Computed properties of LaOs2Al2B (P4/mmm)

The starting structure is a calculated one from the Open Quantum Materials Database.

How was it computed?
r2SCAN: meta-GGA DFT (our DFT code), gave the structure
PBEsol: plane-wave DFT (our DFT code), relaxed for itself

Computing times, on virtual CPUs of a shared AMD EPYC server
Method | k-points | One run
r2SCAN (our DFT code) | 9×9×7 | 28 s on 1 CPU
r2SCAN (VASP) | 9×9×7 | not given
PBEsol (our DFT code) | 9×9×7 | 20 s on 1 CPU
SCAN (GPAW) | 9×9×7 | not given
MS-PBEl (VASP) | 9×9×7 | not given
HSE06 (our DFT code) | 7×7×6 | 54 s on 2 CPUs
HISS (our DFT code) | 7×7×6 | 53 s on 2 CPUs
RPA@r2SCAN (VASP) | n/a | not given
One run is the wall time to compute the 6-atom cell from scratch, at fixed geometry with those k-points, plus any analysis of its bands, orbitals and charges, which differs between methods. The RPA's time for a cell covers about twenty starts of its program, on the primitive cell and several k-meshes, which count as one run.

The plasma energy is the unscreened one, from the bands' slopes on the Fermi surface, which was sampled on a fine grid of its own, and not on the k-mesh. It is not the plasmon's energy, which is shifted by transitions between bands. Among metals that have been measured, Drude fits to optical data mostly come within 10% of such values for simple and noble metals. They are up to about 40% lower for transition metals and their compounds, and lower still for strongly correlated ones. The mean over directions is a root mean square. Spin-orbit coupling can matter with Os: in tests on metals with 5d elements, it lowered the plasma energy by 5% typically and 17% at most. The product ρλ of resistivity and mean free path follows from the Fermi surface alone, which was sampled on a fine grid of its own, and not on the k-mesh. It assumes one mean free path λ for all electrons, and gives neither ρ nor λ by itself. The smaller it is, the less resistivity a thin film's or wire's surfaces add. As a guide to real films it is rough: among metals that have been measured, fits to resistivity against thickness match it for some, and are larger for most, at times tenfold. The mean over directions is a harmonic one. Spin-orbit coupling can matter with Os: in tests on W and Pt, it raised ρλ by 10 to 25%.

Where are the atoms?
The crystal is tetragonal (P4/mmm). Its primitive cell in fractional coordinates:
a, b, c = 4.231, 4.231, 5.653 Å; α, β, γ = 90°, 90°, 90°
B 0 0 0.5
Al 0.5 0.5 0.2445
Al 0.5 0.5 0.7555
La 0 0 0
Os 0 0.5 0.5
Os 0.5 0 0.5

What is known of its stability?
At 0 K, PBEsol finds no imaginary vibration in a supercell of 108 atoms. The RPA's numerical error is about 5 meV per atom in a crystal with a clear gap and 15 in one without, or at times three times that, so it doesn't resolve smaller differences. In RPA@r2SCAN (VASP), at the r2SCAN geometry, this crystal's formation energy from the elements is −0.528 eV/atom.

What does the calculation predict?
Method | Formation energy (eV/atom) | Volume per atom (Å³) | Drude plasma energy (mean over directions), in eV | Resistivity times mean free path, ρλ (mean over directions), in 10⁻¹⁶ Ω m²
r2SCAN | −0.591 | 16.87 | 2.82 | 26.9
PBEsol | −0.503 | 16.54 | 2.81 | 26.2

It has no band gap in r2SCAN. It has none in HSE06 or HISS either.

What has been measured?
The measured lattice constant a is 4.2075 Å (Bugaris et al., 2015; one of 2 reports), while r2SCAN gives 4.231 Å. The measured lattice constant c is 5.634 Å (Bugaris et al., 2015; one of 2 reports), while r2SCAN gives 5.653 Å. The measured volume per atom is 16.62 Å³ (Bugaris et al., 2015; one of 2 reports), while r2SCAN gives 16.87 Å³.